Relaxed structures: In2AlAs3

Films of In2AlAs3 with (100) faces were cut to different thicknesses. Each has the bulk's composition, and bare surfaces. Indices refer to the conventional cell of the ordered crystal (Imm2). On the cubic axes of the simpler crystal in which Al and In aren't told apart, (100) is of the type {110}. The in-plane lattice was held at the bulk's, and all atoms relaxed.

The (100) surface of In2AlAs3 (Imm2), 4.2 Å film, relaxed in PBEsol (GPAW):
12
Lattice="5.9346 0 0 0 12.5933 0 0 0 15.1007" pbc="T T F"
As 2.671 1.978 6.247
As 2.872 6.297 6.193
As 2.671 10.615 6.247
In 1.72 4.204 7.248
In 1.72 8.389 7.248
Al 1.698 0 7.301
Al 4.665 6.297 7.799
In 4.687 2.092 7.852
In 4.687 10.501 7.852
As 5.839 0 8.908
As 5.639 4.319 8.854
As 5.639 8.275 8.854

The (100) surface of In2AlAs3 (Imm2), 6.3 Å film, relaxed in PBEsol (GPAW):
18
Lattice="5.9346 0 0 0 12.5933 0 0 0 17.2006" pbc="T T F"
As 2.941 1.971 6.212
As 2.941 10.622 6.212
As 3.129 6.297 6.325
Al 1.715 0 6.94
In 1.701 4.174 6.87
In 1.701 8.419 6.87
As 5.84 0 8.6
In 4.158 2.068 8.6
As 5.641 4.275 8.6
Al 4.166 6.297 8.6
As 5.641 8.318 8.6
In 4.158 10.525 8.6
Al 1.715 0 10.26
In 1.701 4.174 10.33
In 1.701 8.419 10.33
As 3.128 6.297 10.875
As 2.941 1.972 10.989
As 2.941 10.622 10.989

The (100) surface of In2AlAs3 (Imm2), 8.4 Å film, relaxed in PBEsol (GPAW):
24
Lattice="5.9346 0 0 0 12.5933 0 0 0 19.3005" pbc="T T F"
As 2.925 1.96 6.198
As 2.925 10.633 6.198
As 3.123 6.297 6.267
In 1.777 4.175 6.988
In 1.777 8.419 6.988
Al 1.779 0 7.085
Al 4.283 6.297 8.437
In 4.286 2.067 8.463
In 4.286 10.527 8.463
As 5.711 4.286 8.644
As 5.711 8.308 8.644
As 5.922 0 8.74
As 2.954 6.297 10.561
As 2.744 2.011 10.656
As 2.744 10.582 10.656
In 1.319 4.23 10.838
In 1.319 8.363 10.838
Al 1.315 0 10.863
Al 4.747 6.297 12.215
In 4.745 2.122 12.312
In 4.745 10.471 12.312
As 0.155 0 13.033
As 5.893 4.337 13.102
As 5.893 8.256 13.102
